Relaxed structures: CuZrF6

In CuZrF6, every Zr atom was replaced by Ti or Sn. Each began in the structure of CuZrF6, and the atoms and the lattice relaxed within its symmetry.

CuTiF6 (Immm), held on the lattice of CuZrF6, spin-polarized, relaxed in PBEsol:
{"group": "Immm", "cell": {"a": 5.662, "b": 5.663, "c": 8.006}, "sites": [["Cu", "2a", 0, 0, 0], ["F", "4i", 0, 0, 0.2623], ["F", "8n", 0.2376, 0.2376, 0.5], ["Ti", "2c", 0, 0, 0.5]]}
